Relaxed structures: NbIrCo

In NbIrCo, a fraction x of the Nb atoms was replaced by Ti. Every composition used one cell of 12 atoms with 4 of these sites, and the atoms and the lattice relaxed.

NbIrCo (Cmcm), relaxed in r2SCAN:
{"group": "Cmcm", "cell": {"a": 4.231, "b": 7.329, "c": 5.345}, "sites": [["Co", "4c", 0, 0.3333, 0.75], ["Ir", "4a", 0, 0, 0], ["Nb", "4c", 0, 0.3333, 0.25]]}

NbIrCo (Cmcm), relaxed in PBEsol:
{"group": "Cmcm", "cell": {"a": 4.215, "b": 7.301, "c": 5.313}, "sites": [["Co", "4c", 0, 0.3333, 0.25], ["Ir", "4a", 0, 0, 0], ["Nb", "4c", 0, 0.3333, 0.75]]}

TiNb3Ir4Co4 (Imm2), relaxed in PBEsol:
{"group": "Imm2", "cell": {"a": 4.19, "b": 10.608, "c": 7.255}, "sites": [["Co", "2a", 0, 0, 0.3299], ["Co", "2b", 0, 0.5, 0.3374], ["Co", "4d", 0, 0.2504, 0.6665], ["Ir", "4d", 0, 0.1243, 0.0013], ["Ir", "4d", 0, 0.3753, 0.9986], ["Nb", "2a", 0, 0, 0.6664], ["Nb", "4d", 0, 0.2505, 0.3332], ["Ti", "2b", 0, 0.5, 0.6673]]}

TiNbIr2Co2 (Amm2), relaxed in r2SCAN:
{"group": "Amm2", "cell": {"a": 5.325, "b": 4.179, "c": 7.239}, "sites": [["Co", "2a", 0, 0, 0.6666], ["Co", "2b", 0.5, 0, 0.3334], ["Ir", "4c", 0.2525, 0, 0], ["Nb", "2a", 0, 0, 0.3333], ["Ti", "2b", 0.5, 0, 0.6667]]}

TiNbIr2Co2 (started in Amm2), relaxed in PBEsol:
{"group": "P-6m2", "cell": {"a": 4.164, "c": 5.291}, "sites": [["Co", "1d", "1/3", "2/3", 0.5], ["Co", "1e", "2/3", "1/3", 0], ["Ir", "2g", 0, 0, 0.2524], ["Nb", "1c", "1/3", "2/3", 0], ["Ti", "1f", "2/3", "1/3", 0.5]]}

Ti3NbIr4Co4 (Imm2), relaxed in PBEsol:
{"group": "Imm2", "cell": {"a": 4.14, "b": 10.538, "c": 7.168}, "sites": [["Co", "2a", 0, 0, 0.6621], ["Co", "2b", 0, 0.5, 0.6706], ["Co", "4d", 0, 0.2493, 0.3336], ["Ir", "4d", 0, 0.1259, 0.0011], ["Ir", "4d", 0, 0.3747, 0.999], ["Nb", "2b", 0, 0.5, 0.3337], ["Ti", "2a", 0, 0, 0.3326], ["Ti", "4d", 0, 0.2494, 0.6668]]}

TiIrCo (P63/mmc), relaxed in r2SCAN:
{"group": "P6_3/mmc", "cell": {"a": 4.13, "c": 5.28}, "sites": [["Co", "2d", "1/3", "2/3", 0.75], ["Ir", "2a", 0, 0, 0], ["Ti", "2c", "1/3", "2/3", 0.25]]}

TiIrCo (started in P63/mmc), relaxed in PBEsol:
{"group": "Cmcm", "cell": {"a": 4.114, "b": 7.124, "c": 5.247}, "sites": [["Co", "4c", 0, 0.3333, 0.25], ["Ir", "4a", 0, 0, 0], ["Ti", "4c", 0, 0.3333, 0.75]]}
